Relaxed structures: HfS2

Shear strain was applied to HfS2 between [1-100] and [11-20]. The strain is the decrease of the right angle between them, in hundredths of a radian. Only the atoms relaxed in the strained cells.

HfS2 (P-3m1), +1.2% shear strain between [1-100] and [11-20], relaxed in r2SCAN+D3(BJ) (VASP):
{"group": "P-1", "cell": {"a": 3.601, "b": 3.62, "c": 5.864, "alpha": 90.0, "beta": 90.0, "gamma": 119.48}, "sites": [["Hf", "1a", 0, 0, 0], ["S", "2i", 0.3334, 0.6652, 0.7556]]}

HfS2 (P-3m1), +1.2% shear strain between [1-100] and [11-20], relaxed in rev-vdW-DF2 (Quantum ESPRESSO):
{"group": "P-1", "cell": {"a": 3.608, "b": 3.627, "c": 5.855, "alpha": 90.0, "beta": 90.0, "gamma": 119.48}, "sites": [["Hf", "1a", 0, 0, 0], ["S", "2i", 0.3334, 0.6651, 0.7518]]}

HfS2 (P-3m1), +2.4% shear strain between [1-100] and [11-20], relaxed in r2SCAN+D3(BJ) (VASP):
{"group": "P-1", "cell": {"a": 3.582, "b": 3.62, "c": 5.864, "alpha": 90.0, "beta": 90.0, "gamma": 118.97}, "sites": [["Hf", "1a", 0, 0, 0], ["S", "2i", 0.3335, 0.6639, 0.7556]]}

HfS2 (P-3m1), +2.4% shear strain between [1-100] and [11-20], relaxed in rev-vdW-DF2 (Quantum ESPRESSO):
{"group": "P-1", "cell": {"a": 3.589, "b": 3.627, "c": 5.855, "alpha": 90.0, "beta": 90.0, "gamma": 118.97}, "sites": [["Hf", "1a", 0, 0, 0], ["S", "2i", 0.3335, 0.6637, 0.7518]]}

HfS2 (P-3m1), +2.4% shear strain between [1-100] and [11-20], relaxed in r2SCAN+rVV10 (VASP):
{"group": "P-1", "cell": {"a": 3.586, "b": 3.624, "c": 5.866, "alpha": 90.0, "beta": 90.0, "gamma": 118.97}, "sites": [["Hf", "1a", 0, 0, 0], ["S", "2i", 0.3335, 0.6639, 0.7553]]}

HfS2 (P-3m1), +3.6% shear strain between [1-100] and [11-20], relaxed in r2SCAN+D3(BJ) (VASP):
{"group": "P-1", "cell": {"a": 3.564, "b": 3.62, "c": 5.864, "alpha": 90.0, "beta": 90.0, "gamma": 118.44}, "sites": [["Hf", "1a", 0, 0, 0], ["S", "2i", 0.3336, 0.6625, 0.7556]]}

HfS2 (P-3m1), +3.6% shear strain between [1-100] and [11-20], relaxed in rev-vdW-DF2 (Quantum ESPRESSO):
{"group": "P-1", "cell": {"a": 3.57, "b": 3.627, "c": 5.855, "alpha": 90.0, "beta": 90.0, "gamma": 118.44}, "sites": [["Hf", "1a", 0, 0, 0], ["S", "2i", 0.3336, 0.6622, 0.7518]]}
